Tetragonal Ge3Sb5 from first principles

Ge3Sb5 was built from Sb (R-3m) by replacing 37.5% of the Sb by Bi in an ordered pattern, then rearranging the Bi and Sb atoms into a pattern of space group Cm, then replacing Bi by Ge.

Method
GPAW relaxed the cell in PBE, with GPAW's PBE PAW data sets, plane waves to 550 eV, Gaussian smearing of 0.1 eV. A copy was also relaxed with the machine-learned potential PET-MAD-S 1.6.

Computing times, on virtual CPUs of a shared server
Method | k-points | One run
PBE (GPAW) | 6×6×6 | 6.3 min on 8 CPUs
PET-MAD-S 1.6 | n/a | under 1 s on 1 CPU
One run is the wall time to compute the 8-atom cell from scratch, at fixed geometry with those k-points, plus any analysis of its bands, orbitals and charges, which differs between methods.

A machine-learned potential finds that this structure, once disturbed, distorts and gains at least 7 meV per atom. The density of states is a broadened average over interpolated bands, and can be 20% or more from the value at the Fermi level itself. The orbitals' densities at the program's own Fermi level add up to more than the PBE density of states. Two such values in three are over 10% too low, and some by half.

Properties
Method | Formation energy (eV/atom) | Volume per atom (Å³) | Density of states at E_F (states/eV per atom)
PBE | 0.154 | 27.25 | 0.31
PET-MAD-S 1.6 | 0.208 | 28.33 | n/a

It has no band gap in PBE, and the states at the Fermi level are mainly Sb p and Ge p.

Stability
At 0 K, PET-MAD-S 1.6 finds almost no stiffness against one strain. In PBE it is unstable against its elements.

Structure
The crystal is tetragonal (P4mm). Its primitive cell in JSON:
{"lattice_angstrom": [[-4.5305, 2.6157, -3.6848], [4.1222, 2.3862, -3.3745], [-0.0054, -4.763, -3.3745]], "species": ["Ge", "Ge", "Ge", "Sb", "Sb", "Sb", "Sb", "Sb"], "fractional": [[0.7363, 0.7502, 0.7507], [0.7363, 0.2502, 0.2507], [0.7552, 0.2502, 0.7507], [0.212, 0.7502, 0.2507], [0.1851, 0.2502, 0.7507], [0.3073, 0.2502, 0.2507], [0.3073, 0.7502, 0.7507], [0.7659, 0.7502, 0.2507]]}